Relaxed structures from a DFT study of Mo on Ge's site in GeO2 (P42/mnm)

They can include metastable forms and reference structures, such as a clean host or a free molecule. Learned potentials proposed many of the starting structures, and made any amorphous part.

A periodic cell (Ge77MoO156, atomic moments summing to 1.9 μB), relaxed in r2SCAN:
234
Lattice="0 13.235 2.8701 -13.235 0 2.8701 8.8233 4.4117 11.4803" pbc="T T T"
Mo 0 0 0
O -5.27 0.859 1.435
Ge -2.218 2.218 1.45
O -0.859 5.27 1.435
O -0.889 0.89 1.539
O -7.478 1.349 2.869
O -11.845 1.389 2.87
O -3.089 1.365 2.886
O 1.356 1.356 2.876
O -10.15 3.084 2.87
O -5.759 3.065 2.87
O -1.365 3.088 2.886
Ge -8.815 4.42 2.87
Ge -4.414 4.414 2.871
Ge -0.003 4.414 2.874
O -7.473 5.761 2.87
O -3.064 5.759 2.87
O 1.347 5.759 2.87
O -5.761 7.474 2.87
O -1.349 7.478 2.869
Ge -4.42 8.815 2.87
Ge 0.001 8.824 2.87
O -3.084 10.151 2.87
O -1.39 11.846 2.87
O -9.681 0.86 4.307
Ge -11.002 2.233 4.32
Ge -6.619 2.206 4.305
Ge -2.211 2.21 4.313
Ge 2.206 2.205 4.31
O -12.375 3.554 4.308
O -7.959 3.559 4.307
O -3.558 3.558 4.307
O 0.859 3.556 4.307
O -9.676 5.276 4.307
O -5.273 5.273 4.303
O -0.855 5.278 4.309
Ge -11.028 6.617 4.306
Ge -6.618 6.618 4.306
Ge -2.206 6.619 4.305
Ge 2.206 6.618 4.305
O -7.964 7.963 4.305
O -3.559 7.96 4.307
O 0.859 7.966 4.304
O -9.677 9.677 4.307
O -5.276 9.677 4.307
O -0.86 9.682 4.307
Ge -6.618 11.028 4.306
Ge -2.233 11.003 4.32
O -3.555 12.375 4.308
O 0.889 12.345 4.41
O -5.76 3.064 5.739
O -1.349 3.068 5.744
O 3.066 3.064 5.74
Ge -8.817 4.419 5.742
Ge -4.413 4.414 5.735
Ge 0.001 4.414 5.741
O -7.475 5.763 5.74
O -3.064 5.76 5.739
O 1.347 5.762 5.739
O -10.172 7.478 5.74
O -5.763 7.476 5.74
O -1.349 7.48 5.74
O 3.063 7.477 5.74
Ge -8.82 8.82 5.741
Ge -4.419 8.817 5.742
Ge 0.003 8.822 5.743
O -11.895 10.184 5.739
O -7.478 10.171 5.741
O -10.184 11.896 5.74
O -5.76 11.887 5.74
O -1.356 11.88 5.746
Ge -8.824 13.234 5.74
Ge -4.415 13.238 5.744
O -10.161 3.075 5.751
O 1.365 10.146 5.755
O -3.075 10.161 5.752
Ge 0 13.235 5.79
Ge -6.619 2.205 7.174
Ge -2.206 2.206 7.175
O -7.962 3.557 7.175
O -3.553 3.553 7.166
O 0.861 3.555 7.175
O 5.269 3.554 7.173
O -9.68 5.274 7.175
O -5.272 5.272 7.165
O -0.856 5.273 7.175
O 3.547 5.267 7.171
Ge -6.619 6.619 7.175
Ge -2.205 6.619 7.173
Ge 2.206 6.618 7.175
O -7.965 7.965 7.175
O -3.556 7.963 7.175
O 0.855 7.959 7.179
O -9.678 9.679 7.174
O -5.273 9.681 7.175
O -0.857 9.681 7.178
O 3.556 9.679 7.179
Ge -11.018 11.017 7.189
Ge -6.618 11.029 7.176
Ge -2.205 11.03 7.181
Ge 2.209 11.025 7.183
O -7.966 12.376 7.174
O -3.556 12.377 7.178
O 0.861 12.373 7.207
O -5.278 14.09 7.179
O -0.862 14.097 7.207
O -5.76 3.063 8.604
O -1.343 3.063 8.606
O 3.068 3.063 8.61
Ge -8.824 4.413 8.609
Ge -4.411 4.412 8.59
Ge 0.003 4.412 8.608
Ge 4.41 4.415 8.607
O -7.48 5.762 8.605
O -3.063 5.759 8.603
O 1.35 5.759 8.611
O 5.736 5.776 8.595
O -5.762 7.481 8.605
O -1.348 7.477 8.61
O 3.066 7.475 8.61
Ge -8.823 8.823 8.612
Ge -4.412 8.825 8.609
Ge 0.001 8.822 8.612
Ge 4.412 8.824 8.609
O -7.478 10.172 8.61
O -3.064 10.17 8.611
O 1.35 10.166 8.615
O -10.147 11.871 8.625
O -5.761 11.888 8.61
O -1.349 11.887 8.618
O 3.068 11.885 8.615
Ge -8.822 13.232 8.614
Ge -4.414 13.234 8.612
Ge 0 13.235 8.631
Ge 4.412 13.234 8.612
O -7.479 14.584 8.61
O -3.069 14.584 8.615
O 1.348 14.584 8.617
O -3.55 3.55 10.014
O 0.866 3.557 10.042
O -5.273 5.274 10.014
O -0.855 5.27 10.043
O 3.555 5.271 10.046
Ge -6.621 6.622 10.038
Ge -2.207 6.617 10.04
Ge 2.207 6.617 10.045
Ge 6.606 6.63 10.031
O -7.967 7.968 10.041
O -3.554 7.966 10.043
O 0.862 7.966 10.046
O 5.267 7.968 10.047
O -5.266 9.688 10.042
O -0.855 9.684 10.046
O 3.553 9.682 10.045
Ge -6.617 11.029 10.046
Ge -2.207 11.028 10.048
Ge 2.207 11.028 10.046
O -7.959 12.38 10.049
O -3.555 12.374 10.046
O 5.269 12.373 10.046
O -9.681 14.092 10.048
O -5.273 14.092 10.046
O 3.551 14.09 10.045
Ge 2.207 15.441 10.047
O 0.861 12.374 10.056
O -0.858 14.094 10.055
Ge -4.412 4.412 11.43
Ge 0.003 4.409 11.476
Ge 4.412 4.413 11.481
O -3.055 5.767 11.475
O 1.348 5.759 11.48
O 5.772 5.751 11.481
O -5.776 7.5 11.465
O -1.337 7.486 11.469
O 3.067 7.475 11.48
O 7.484 7.463 11.481
Ge -4.414 8.825 11.477
Ge 0.008 8.83 11.479
Ge 4.408 8.827 11.48
O -7.475 10.169 11.481
O -3.063 10.167 11.481
O 1.351 10.171 11.481
O 5.76 10.168 11.48
O -5.759 11.885 11.481
O -1.348 11.887 11.482
O 3.064 11.884 11.481
Ge -4.413 13.233 11.479
Ge 0.001 13.233 11.486
Ge 4.405 13.227 11.479
O -7.477 14.583 11.48
O -3.063 14.578 11.476
O 1.348 14.582 11.481
O 5.749 14.572 11.469
O -5.301 5.302 12.81
O -0.857 5.271 12.912
Ge -2.178 6.644 12.901
Ge 2.206 6.619 12.915
O -3.552 7.965 12.914
O 0.865 7.97 12.913
O 5.266 7.969 12.914
O -5.27 9.68 12.916
O -0.853 9.687 12.913
O 3.552 9.683 12.916
Ge -6.617 11.029 12.916
Ge -2.206 11.028 12.916
Ge 2.207 11.029 12.915
Ge 6.617 11.03 12.915
O -3.556 12.369 12.912
O 0.861 12.374 12.918
O 5.265 12.37 12.914
O -5.27 14.091 12.913
O -0.854 14.089 12.914
O 3.548 14.088 12.914
O 7.964 14.093 12.912
Ge -6.618 15.442 12.91
Ge -2.201 15.437 12.907
Ge 2.207 15.441 12.915
Ge 6.59 15.414 12.901
O 5.269 16.787 12.913
Ge -4.408 13.233 14.347
Ge 0.002 13.233 14.35
O -3.046 14.558 14.335
O -5.767 16.291 14.345
O -1.323 16.282 14.335
Ge -4.413 8.823 14.351
O -3.062 10.169 14.351
O -5.759 11.888 14.351
O -1.347 11.887 14.351
O 1.348 14.582 14.351
O 3.066 16.297 14.351
O -3.522 16.757 15.682
O -3.552 12.377 15.786
Ge -2.193 15.429 15.771
O 0.858 16.787 15.786

A periodic cell (Ge77MoO156, charge +1, atomic moments summing to 0.9 μB), relaxed in r2SCAN:
234
Lattice="0 13.235 2.8701 -13.235 0 2.8701 8.8233 4.4117 11.4803" pbc="T T T"
Mo 0 0 0.001
O -5.264 0.86 1.435
Ge -2.235 2.235 1.445
O -0.86 5.264 1.435
O -0.87 0.87 1.501
O -7.478 1.349 2.868
O 1.349 1.35 2.87
O -11.872 1.362 2.87
O -3.07 1.352 2.874
O -10.164 3.071 2.87
O -5.759 3.065 2.868
O -1.353 3.07 2.874
Ge -8.814 4.421 2.87
Ge -4.418 4.418 2.87
Ge 0 4.413 2.873
O -7.474 5.761 2.87
O -3.064 5.759 2.868
O 1.347 5.759 2.869
O -5.761 7.474 2.87
O -1.349 7.478 2.868
Ge -4.421 8.814 2.87
Ge -0.001 8.82 2.87
O -3.071 10.164 2.87
O -1.362 11.873 2.87
O -9.694 0.858 4.302
Ge -10.996 2.239 4.329
Ge -6.617 2.206 4.303
Ge -2.213 2.212 4.312
Ge 2.206 2.205 4.316
O -12.377 3.541 4.303
O -7.966 3.553 4.305
O -3.556 3.556 4.299
O 0.858 3.552 4.305
O -9.681 5.269 4.306
O -5.272 5.272 4.302
O -0.857 5.272 4.305
Ge -11.027 6.617 4.307
Ge -6.616 6.616 4.305
Ge -2.206 6.617 4.303
Ge 2.207 6.617 4.306
O -7.961 7.96 4.305
O -3.553 7.966 4.305
O 0.86 7.972 4.304
O -9.673 9.673 4.31
O -5.269 9.682 4.306
O -0.858 9.695 4.302
Ge -6.617 11.027 4.307
Ge -2.24 10.996 4.329
O -3.542 12.377 4.303
O 0.869 12.366 4.371
O -5.76 3.064 5.736
O -1.349 3.066 5.742
O 3.066 3.064 5.743
Ge -8.813 4.421 5.742
Ge -4.412 4.412 5.731
Ge 0.001 4.413 5.741
O -7.474 5.762 5.739
O -3.064 5.76 5.736
O 1.347 5.762 5.739
O -10.171 7.477 5.741
O -5.762 7.474 5.739
O -1.349 7.481 5.735
O 3.064 7.478 5.74
Ge -8.811 8.81 5.742
Ge -4.421 8.813 5.742
Ge -0.001 8.822 5.742
O -11.899 10.19 5.74
O -7.477 10.171 5.741
O 1.352 10.166 5.744
O -10.19 11.899 5.74
O -5.759 11.888 5.739
O -1.35 11.886 5.74
Ge -8.819 13.236 5.74
Ge -4.414 13.235 5.744
O -10.162 3.073 5.756
O -3.073 10.162 5.756
Ge 0 13.236 5.811
Ge -6.619 2.205 7.17
Ge -2.206 2.206 7.175
O -7.962 3.556 7.175
O -3.553 3.552 7.163
O 0.861 3.555 7.176
O 5.273 3.555 7.175
O -9.679 5.273 7.175
O -5.27 5.27 7.162
O -0.857 5.273 7.174
O 3.553 5.27 7.174
Ge -6.615 6.615 7.176
Ge -2.204 6.619 7.169
Ge 2.206 6.618 7.175
O -7.961 7.961 7.177
O -3.556 7.962 7.175
O 0.857 7.965 7.176
O -9.673 9.673 7.172
O -5.272 9.68 7.175
O -0.857 9.685 7.175
O 3.554 9.681 7.173
Ge -11.001 11 7.185
Ge -6.617 11.027 7.176
Ge -2.205 11.03 7.186
Ge 2.21 11.024 7.181
O -7.972 12.375 7.174
O -3.552 12.377 7.176
O 0.861 12.373 7.206
O -5.272 14.092 7.176
O -0.863 14.098 7.206
O -5.758 3.064 8.602
O -1.345 3.063 8.608
O 3.069 3.063 8.615
Ge -8.823 4.412 8.609
Ge -4.41 4.411 8.583
Ge 0.002 4.412 8.608
Ge 4.41 4.412 8.608
O -7.477 5.761 8.609
O -3.063 5.758 8.602
O 1.35 5.759 8.611
O 5.755 5.763 8.606
O -5.76 7.478 8.608
O -1.348 7.477 8.607
O 3.066 7.476 8.611
Ge -8.817 8.817 8.613
Ge -4.412 8.823 8.609
Ge 0 8.823 8.611
Ge 4.406 8.829 8.607
O -7.478 10.171 8.61
O -3.063 10.17 8.614
O 1.349 10.169 8.612
O -10.166 11.883 8.614
O -5.761 11.888 8.609
O -1.348 11.889 8.619
O 3.065 11.886 8.612
Ge -8.822 13.235 8.613
Ge -4.413 13.235 8.612
Ge -0.001 13.236 8.638
Ge 4.411 13.234 8.611
O -7.481 14.583 8.606
O -3.067 14.584 8.612
O 1.346 14.583 8.618
O -3.549 3.549 10.015
O 0.861 3.555 10.045
O -5.273 5.274 10.014
O -0.86 5.27 10.045
O 3.56 5.272 10.047
Ge -6.622 6.623 10.039
Ge -2.207 6.616 10.034
Ge 2.205 6.619 10.044
Ge 6.589 6.647 10.036
O -7.966 7.966 10.048
O -3.555 7.962 10.046
O 0.86 7.967 10.045
O 5.261 7.973 10.049
O -5.269 9.682 10.045
O -0.856 9.684 10.046
O 3.549 9.686 10.043
Ge -6.618 11.029 10.046
Ge 2.204 11.032 10.045
O -7.965 12.377 10.046
O -3.555 12.374 10.047
O 5.268 12.374 10.045
O -9.685 14.092 10.045
O -5.272 14.092 10.045
O 3.551 14.091 10.046
Ge -2.207 11.028 10.051
O 0.858 12.376 10.058
O -0.859 14.095 10.058
Ge 2.207 15.442 10.051
Ge -4.411 4.411 11.41
Ge 0.002 4.411 11.477
Ge 4.407 4.41 11.481
O 5.779 5.748 11.481
O -3.062 5.76 11.481
O 1.347 5.758 11.481
O -5.763 7.481 11.477
O -1.339 7.485 11.464
O 3.066 7.476 11.48
O 7.487 7.456 11.481
Ge -4.411 8.825 11.478
Ge 0.009 8.834 11.478
Ge 4.399 8.836 11.479
O -7.476 10.169 11.481
O -3.063 10.165 11.485
O 1.351 10.173 11.481
O 5.759 10.169 11.48
O -5.759 11.885 11.482
O -1.348 11.887 11.485
O 3.062 11.885 11.481
Ge -4.412 13.234 11.479
Ge 0 13.235 11.489
Ge 4.402 13.226 11.478
O -7.477 14.583 11.477
O -3.063 14.58 11.479
O 1.348 14.583 11.484
O 5.751 14.574 11.465
O -5.281 5.281 12.849
O -0.87 5.27 12.917
Ge 2.206 6.62 12.914
Ge -2.172 6.651 12.892
O -3.553 7.952 12.919
O 0.857 7.965 12.914
O 5.261 7.974 12.91
O -5.271 9.675 12.917
O -0.858 9.681 12.916
O 3.549 9.686 12.916
Ge -6.619 11.03 12.915
Ge -2.206 11.029 12.918
Ge 2.204 11.031 12.916
Ge 6.615 11.03 12.914
O -3.555 12.374 12.916
O 0.86 12.375 12.919
O 5.269 12.378 12.914
O -5.27 14.095 12.915
O -0.856 14.091 12.921
O 3.554 14.093 12.916
O 7.965 14.106 12.917
Ge -6.617 15.442 12.905
Ge -2.199 15.435 12.909
Ge 2.205 15.441 12.917
Ge 6.584 15.408 12.892
O 5.283 16.788 12.919
Ge -4.411 13.233 14.347
O -3.059 14.577 14.346
O -1.342 16.294 14.347
Ge -4.41 8.827 14.351
O -3.063 10.168 14.353
O -5.758 11.888 14.351
O -1.347 11.887 14.353
Ge 0.006 13.229 14.35
O 1.347 14.582 14.353
O -5.761 16.297 14.351
O 3.066 16.298 14.353
O -3.542 16.777 15.72
O -3.552 12.383 15.786
Ge -2.177 15.412 15.776
O 0.852 16.787 15.786

A periodic cell (Ge77MoO156, charge +2), relaxed in r2SCAN:
234
Lattice="0 13.235 2.8701 -13.235 0 2.8701 8.8233 4.4117 11.4803" pbc="T T T"
O -5.261 0.866 1.432
Ge -2.296 2.296 1.442
O -0.866 5.26 1.433
O -0.856 0.856 1.476
O -7.476 1.349 2.868
O 1.342 1.332 2.854
O -3.061 1.352 2.858
O -10.166 3.072 2.87
O -5.763 3.071 2.868
O -1.353 3.061 2.858
Ge -8.813 4.426 2.871
Ge -4.434 4.434 2.881
Ge 0.002 4.418 2.872
O -7.478 5.766 2.872
O -3.071 5.763 2.868
O 1.346 5.76 2.869
O -5.766 7.478 2.872
O -1.349 7.476 2.868
Ge -4.427 8.813 2.871
Ge 0 8.814 2.87
O -3.071 10.165 2.87
O -9.699 0.857 4.297
Ge -10.989 2.244 4.325
Ge -6.617 2.209 4.304
Ge -2.21 2.209 4.31
Ge 2.203 2.203 4.32
O -12.38 3.539 4.302
O 0.852 3.542 4.299
O -7.97 3.553 4.306
O -3.555 3.556 4.294
O -9.685 5.266 4.31
O -5.275 5.276 4.313
O -0.861 5.266 4.303
Ge -11.025 6.619 4.308
Ge -6.618 6.618 4.31
Ge -2.208 6.617 4.304
Ge 2.208 6.615 4.308
O -7.959 7.958 4.305
O -3.553 7.97 4.306
O 0.857 7.97 4.306
O -9.664 9.663 4.309
O -5.265 9.685 4.31
O -0.856 9.7 4.297
Ge -6.62 11.025 4.307
Ge -2.245 10.99 4.326
O -3.54 12.379 4.303
O 0.87 12.365 4.28
O -5.758 3.064 5.737
O -1.346 3.063 5.737
O 3.065 3.064 5.745
Ge -8.813 4.421 5.746
Ge -4.407 4.408 5.735
Ge 0.001 4.411 5.74
O -7.474 5.76 5.743
O -3.063 5.759 5.737
O 1.348 5.758 5.739
O -10.169 7.475 5.743
O -5.761 7.474 5.743
O -1.349 7.482 5.735
O 3.067 7.475 5.742
Ge -8.803 8.803 5.744
Ge -4.421 8.812 5.746
Ge -0.001 8.822 5.741
O -11.88 10.167 5.74
O -7.475 10.169 5.744
O 1.344 10.18 5.734
O -10.167 11.88 5.74
O -5.761 11.889 5.739
O -1.332 11.894 5.724
Ge -8.814 13.236 5.74
Ge -4.419 13.233 5.742
O -10.171 3.067 5.76
O -3.066 10.17 5.76
Ge 0.029 13.207 5.817
Ge -6.618 2.204 7.171
Ge -2.207 2.207 7.174
O -3.55 3.55 7.165
O -7.962 3.554 7.177
O 0.859 3.554 7.175
O 5.281 3.559 7.183
O -9.68 5.271 7.178
O -5.27 5.27 7.164
O -0.859 5.271 7.173
O 3.558 5.272 7.178
Ge -6.611 6.611 7.18
Ge -2.204 6.619 7.171
Ge 2.203 6.617 7.175
O -7.954 7.954 7.18
O -3.554 7.962 7.177
O 0.858 7.969 7.174
O -9.662 9.662 7.177
O -5.271 9.68 7.178
O -0.857 9.691 7.171
O 3.553 9.682 7.161
Ge -10.982 10.982 7.175
Ge -6.615 11.027 7.179
Ge -2.203 11.033 7.19
Ge 2.216 11.018 7.179
O -7.97 12.378 7.176
O -3.543 12.383 7.17
O 0.869 12.366 7.208
O -5.267 14.096 7.173
O -0.857 14.092 7.187
O -5.755 3.067 8.605
O -1.343 3.062 8.608
O 3.065 3.065 8.616
Ge -8.822 4.41 8.612
Ge -4.411 4.412 8.581
Ge -0.001 4.412 8.608
Ge 4.404 4.409 8.61
O -7.471 5.755 8.616
O -3.067 5.754 8.604
O 1.348 5.76 8.612
O 5.764 5.761 8.624
O -5.755 7.471 8.616
O -1.35 7.479 8.606
O 3.063 7.481 8.61
Ge -8.806 8.806 8.614
Ge -4.41 8.822 8.612
Ge -0.003 8.826 8.609
Ge 4.391 8.844 8.599
O -7.475 10.168 8.613
O -3.065 10.17 8.615
O 1.345 10.171 8.608
O -10.18 11.891 8.605
O -5.758 11.887 8.609
O -1.346 11.894 8.615
O 3.063 11.89 8.608
Ge -8.822 13.236 8.611
Ge -4.412 13.234 8.611
Ge -0.008 13.242 8.638
Ge 4.409 13.238 8.609
O -7.481 14.584 8.605
O -3.063 14.581 8.607
O 1.341 14.581 8.614
O -3.538 3.538 10.012
O 0.855 3.553 10.046
O -5.265 5.265 10.032
O -0.866 5.268 10.047
O 3.563 5.277 10.049
Ge -6.616 6.616 10.044
Ge -2.21 6.614 10.03
Ge 2.198 6.623 10.043
Ge 6.528 6.706 10.039
O 0.855 7.968 10.044
O -5.272 9.677 10.048
O -0.86 9.687 10.044
O 3.534 9.701 10.035
Ge -6.617 11.032 10.046
Ge -2.209 11.03 10.049
Ge 2.192 11.043 10.041
O -7.969 12.377 10.045
O -3.554 12.375 10.046
O 5.266 12.38 10.045
O -9.691 14.092 10.041
O -5.271 14.094 10.043
O 3.548 14.095 10.044
Ge 2.204 15.443 10.049
O -7.963 7.962 10.059
O -3.56 7.954 10.053
O 5.231 8.002 10.055
O 0.854 12.38 10.054
O -0.863 14.098 10.055
Ge -4.382 4.38 11.403
Ge 0 4.412 11.477
Ge 4.397 4.404 11.481
Mo 8.757 4.478 11.481
O -3.069 5.742 11.496
O 1.345 5.761 11.482
O 5.784 5.754 11.481
O -5.762 7.471 11.494
O -1.348 7.479 11.461
O 3.056 7.487 11.479
O 7.48 7.451 11.481
Ge -4.41 8.831 11.481
Ge 0.006 8.838 11.476
Ge 4.362 8.873 11.479
O -7.481 10.172 11.48
O -3.065 10.169 11.486
O 1.344 10.178 11.479
O 5.748 10.178 11.479
O -5.76 11.887 11.482
O -1.349 11.889 11.482
O 3.057 11.891 11.479
Ge -4.413 13.236 11.479
Ge -0.005 13.239 11.485
Ge 4.397 13.229 11.476
O -7.479 14.585 11.476
O -3.062 14.578 11.478
O 1.345 14.583 11.482
O 5.756 14.583 11.461
O -5.267 5.267 12.874
O -0.876 5.268 12.922
Ge 2.201 6.625 12.914
Ge -2.166 6.655 12.894
O -3.557 7.95 12.919
O 0.851 7.967 12.913
O 5.23 8.004 12.906
O -5.278 9.672 12.919
O -0.863 9.68 12.915
O 3.534 9.702 12.925
Ge -6.624 11.036 12.914
Ge -2.205 11.034 12.917
Ge 2.193 11.042 12.915
Ge 6.611 11.034 12.914
O -3.554 12.38 12.917
O 0.856 12.378 12.914
O 5.268 12.384 12.913
O -5.269 14.101 12.917
O -0.855 14.09 12.924
O 3.555 14.098 12.915
O 7.967 14.111 12.922
Ge -6.615 15.444 12.9
Ge -2.19 15.425 12.907
Ge 2.2 15.439 12.916
Ge 6.579 15.401 12.895
O 5.284 16.791 12.919
Ge -4.412 13.235 14.348
O -3.075 5.79 14.35
Ge -4.405 8.837 14.351
O -3.064 10.171 14.352
O -5.761 11.889 14.352
O -1.345 11.887 14.353
Ge 0.01 13.224 14.35
O -3.065 14.59 14.354
O 1.348 14.579 14.353
O -5.743 16.304 14.366
O -1.355 16.3 14.354
O 3.063 16.298 14.352
O 7.444 16.31 14.35
O -3.555 12.382 15.784
Ge -2.16 15.395 15.785
O -3.542 16.776 15.81
O 0.853 16.79 15.784

A periodic cell (Ge31MoO64, charge +2), relaxed in HSE06:
96
Lattice="0 8.8233 -5.7402 8.8233 0 -5.7402 -8.8233 0 -5.7402" pbc="T T T"
O 0.861 7.962 -15.798
O -1.336 7.49 -14.368
O 0.854 3.545 -12.913
O -0.848 5.272 -12.92
Ge -2.201 6.624 -12.908
Ge 2.214 6.61 -12.915
O -3.554 7.976 -12.919
O 0.859 7.964 -12.904
O 5.279 7.97 -12.913
O -1.361 3.062 -11.482
Ge 0.004 4.422 -11.482
O -3.059 5.765 -11.482
O 1.359 5.759 -11.482
O -5.764 7.464 -11.482
O -1.348 7.478 -11.482
O 3.064 7.465 -11.482
Ge 4.402 8.819 -11.482
O -0.863 0.863 -10.058
O 0.853 3.544 -10.051
Ge -2.201 6.624 -10.055
O 0.859 7.965 -10.058
O 5.279 7.97 -10.05
Ge 2.239 2.241 -10.024
Ge -2.27 2.27 -10.044
O -3.574 3.574 -10.045
O 5.261 3.562 -10.045
O -5.25 5.251 -10.045
O -0.848 5.272 -10.044
O 3.56 5.264 -10.045
Ge -6.554 6.554 -10.043
Ge 2.213 6.61 -10.049
Ge 6.583 6.585 -10.025
O -3.554 7.976 -10.044
O 1.335 1.336 -8.628
O -3.06 1.358 -8.618
O 5.763 1.358 -8.605
O -5.764 3.061 -8.627
O -1.358 3.061 -8.618
O 3.058 3.061 -8.596
O 7.466 3.061 -8.605
Ge -4.412 4.413 -8.599
Ge -0.001 4.412 -8.612
Ge 4.412 4.413 -8.624
O -7.467 5.765 -8.618
O -3.06 5.764 -8.627
O 1.357 5.764 -8.605
O 5.764 5.765 -8.596
O -5.765 7.468 -8.618
O -1.337 7.489 -8.596
O 3.059 7.468 -8.605
Ge -0.001 0.002 -8.535
O 3.552 0.849 -7.179
O -5.28 0.855 -7.173
O -0.861 0.862 -7.164
Ge -6.584 2.241 -7.199
Ge -2.215 2.216 -7.175
Ge 2.2 2.201 -7.168
Ge 6.555 2.269 -7.18
O -3.562 3.562 -7.178
O 0.847 3.553 -7.179
O 5.25 3.574 -7.179
O -5.263 5.264 -7.178
O -0.854 5.281 -7.173
O 3.573 5.252 -7.179
Ge -2.24 6.585 -7.199
Ge 2.269 6.555 -7.18
O 0.861 7.963 -7.166
Ge -4.403 0.006 -5.742
Ge -0.001 0.001 -5.741
O 1.346 1.347 -5.742
O -7.467 1.357 -5.742
O -3.066 1.36 -5.742
O 5.762 1.361 -5.742
O -5.763 3.063 -5.742
O -1.361 3.067 -5.742
O 3.058 3.06 -5.742
Ge -4.412 4.413 -5.742
Ge -0.006 4.403 -5.742
Ge 4.412 4.412 -5.742
O -3.062 5.762 -5.742
O 1.361 5.763 -5.742
O -1.358 7.468 -5.742
O 3.552 0.849 -4.304
O -5.28 0.855 -4.311
O -0.861 0.862 -4.319
Ge -2.215 2.216 -4.309
Ge 2.2 2.201 -4.315
O 0.847 3.554 -4.304
O -0.855 5.281 -4.311
Ge -4.412 0.001 -2.872
Ge -0.002 0.003 -2.946
Ge 4.411 0.001 -2.871
O 1.335 1.337 -2.855
Ge -0.001 4.412 -2.872
O -0.862 0.863 -1.427
Mo 0.001 0 0

A periodic cell (Ge31MoO64, charge +1, net moment 1 μB), relaxed in HSE06:
96
Lattice="0 8.8233 -5.7402 8.8233 0 -5.7402 -8.8233 0 -5.7402" pbc="T T T"
O 0.865 7.958 -15.722
O -1.354 7.47 -14.348
O 0.855 3.543 -12.914
O -0.851 5.261 -12.914
Ge -2.204 6.619 -12.908
Ge 2.214 6.611 -12.911
O -3.562 7.971 -12.914
O 0.859 7.965 -12.896
O 5.281 7.969 -12.914
O -1.343 3.043 -11.48
Ge 0.003 4.412 -11.48
O -3.06 5.762 -11.48
O 1.359 5.755 -11.481
O -5.781 7.481 -11.481
O -1.351 7.472 -11.48
O 3.069 7.465 -11.481
Ge 4.412 8.821 -11.481
Ge -2.204 6.619 -10.053
O 0.859 7.965 -10.065
O -0.864 0.865 -9.982
Ge -2.233 2.234 -10.036
Ge 2.236 2.236 -10.021
O 0.855 3.543 -10.047
O -3.562 3.562 -10.048
O 5.262 3.561 -10.046
O -5.26 5.262 -10.048
O -0.851 5.262 -10.047
O 3.562 5.263 -10.046
Ge -6.589 6.59 -10.036
Ge 2.214 6.611 -10.05
Ge 6.589 6.588 -10.022
O -3.562 7.971 -10.047
O 5.281 7.969 -10.047
O -3.069 1.36 -8.605
O 1.355 1.354 -8.608
O 5.755 1.36 -8.616
O -5.756 3.067 -8.625
O -1.359 3.07 -8.605
O 3.067 3.068 -8.596
O 7.464 3.07 -8.616
Ge -4.411 4.412 -8.608
Ge 0.001 4.412 -8.61
Ge 4.412 4.412 -8.613
O -7.463 5.754 -8.605
O -3.066 5.757 -8.625
O 1.36 5.754 -8.616
O 5.757 5.757 -8.596
O -5.754 7.464 -8.605
O -1.354 7.47 -8.613
O 3.07 7.464 -8.616
Ge 0 0 -8.547
O -5.28 0.855 -7.174
O -0.858 0.859 -7.156
O 3.563 0.853 -7.174
Ge -6.587 2.236 -7.2
Ge -2.213 2.213 -7.171
Ge 2.205 2.204 -7.168
Ge 6.59 2.234 -7.184
O -3.561 3.561 -7.175
O 0.852 3.562 -7.174
O 5.261 3.562 -7.173
O -5.261 5.263 -7.175
O -0.854 5.281 -7.174
O 3.563 5.262 -7.173
Ge -2.235 6.588 -7.199
Ge 2.234 6.59 -7.184
O 0.865 7.959 -7.239
Ge -4.411 0.003 -5.74
Ge 0.001 0 -5.74
O 5.781 1.343 -5.74
O -7.463 1.36 -5.74
O -3.068 1.359 -5.74
O 1.353 1.352 -5.74
O -5.761 3.063 -5.74
O -1.358 3.069 -5.74
O 3.061 3.062 -5.74
Ge -4.411 4.412 -5.74
Ge -0.002 4.412 -5.74
Ge 4.412 4.412 -5.74
O -3.062 5.761 -5.74
O 1.344 5.781 -5.74
O -1.359 7.464 -5.74
O -5.28 0.855 -4.307
O -0.858 0.859 -4.325
O 3.563 0.853 -4.307
Ge -2.213 2.213 -4.31
Ge 2.205 2.205 -4.313
O 0.852 3.562 -4.307
O -0.854 5.281 -4.307
Ge -4.411 0 -2.87
Ge 0.001 0 -2.933
Ge 4.412 0 -2.87
O 1.355 1.354 -2.873
Ge 0 4.412 -2.87
O -0.864 0.865 -1.499
Mo 0.001 0 0
